Relaxed structures: Si

One point defect at a time was put into pure Si: Si vacancy; Si interstitial; O interstitial. The perfect cell has 54 atoms. Its lattice was held, and the atoms relaxed.

A neutral Si vacancy in Si (Fd-3m), 54-atom cell, relaxed in PBE (Quantum ESPRESSO):
{"group": "F-43m", "cell": {"a": 16.403}, "sites": [["Si", "4b", 0, 0, 0.5], ["Si", "16e", 0.0833, 0.0833, 0.4167], ["Si", "16e", 0.0834, 0.0834, 0.0834], ["Si", "16e", 0.1668, 0.1668, 0.1668], ["Si", "16e", 0.1701, 0.1701, 0.8299], ["Si", "24f", 0, 0, 0.1664], ["Si", "24g", 0.0831, 0.25, 0.25], ["Si", "48h", 0.0002, 0.1666, 0.6666], ["Si", "48h", 0.0849, 0.2499, 0.9151]]}

A neutral Si interstitial in Si (Fd-3m), 54-atom cell, relaxed in PBE (Quantum ESPRESSO):
{"group": "F-43m", "cell": {"a": 16.403}, "sites": [["Si", "4a", 0, 0, 0], ["Si", "4b", 0, 0, 0.5], ["Si", "4c", 0.25, 0.25, 0.25], ["Si", "16e", 0.0832, 0.0832, 0.5832], ["Si", "16e", 0.0865, 0.0865, 0.9135], ["Si", "16e", 0.1668, 0.1668, 0.1668], ["Si", "16e", 0.1697, 0.1697, 0.8303], ["Si", "24f", 0, 0, 0.169], ["Si", "24g", 0.0822, 0.25, 0.75], ["Si", "48h", 0.0002, 0.1664, 0.6664], ["Si", "48h", 0.084, 0.084, 0.2506]]}

A neutral O interstitial in Si (Fd-3m), 54-atom cell, relaxed in PBE (Quantum ESPRESSO):
55
Lattice="0 8.2016 8.2016 8.2016 0 8.2016 8.2016 8.2016 0" pbc="T T T"
Si 2.743 2.73 2.767
Si 5.468 5.475 2.755
Si 8.22 8.191 2.774
Si 4.088 4.125 4.129
Si 6.825 6.844 4.132
Si 9.579 9.567 4.134
Si 5.456 2.734 5.468
Si 2.755 5.491 5.533
Si 8.209 5.473 5.477
Si 5.464 8.182 5.535
Si 10.947 8.194 5.489
Si 8.217 10.933 5.507
Si 6.901 4.032 6.827
Si 4.274 6.673 6.926
Si 9.577 6.83 6.854
Si 6.846 9.562 6.866
Si 12.311 9.566 6.853
Si 9.587 12.305 6.868
O 2.169 8.554 7.103
Si 8.224 2.716 8.249
Si 10.942 5.473 8.229
Si 8.214 8.192 8.227
Si 13.672 8.203 8.227
Si 5.461 10.935 8.205
Si 10.95 10.928 8.228
Si 8.223 13.698 8.208
Si 5.602 5.333 8.258
Si 2.976 7.941 8.392
Si 9.588 4.1 9.599
Si 6.878 6.802 9.602
Si 12.301 6.845 9.599
Si 15.051 9.547 9.602
Si 4.117 9.576 9.602
Si 9.574 9.568 9.589
Si 6.823 12.334 9.55
Si 12.343 12.253 9.61
Si 9.589 14.99 9.652
Si 5.45 8.167 10.912
Si 8.182 10.955 10.909
Si 8.243 5.463 10.995
Si 10.934 8.209 10.971
Si 13.689 10.893 11
Si 10.975 13.644 10.956
Si 6.748 9.596 12.214
Si 9.548 12.344 12.257
Si 15.053 12.294 12.339
Si 12.315 15.024 12.328
Si 9.575 6.866 12.364
Si 12.287 9.556 12.367
Si 8.064 8.254 13.562
Si 10.911 11.039 13.61
Si 13.688 13.669 13.702
Si 9.369 9.747 14.789
Si 12.292 12.312 15.049
Si 15.045 15.069 15.045
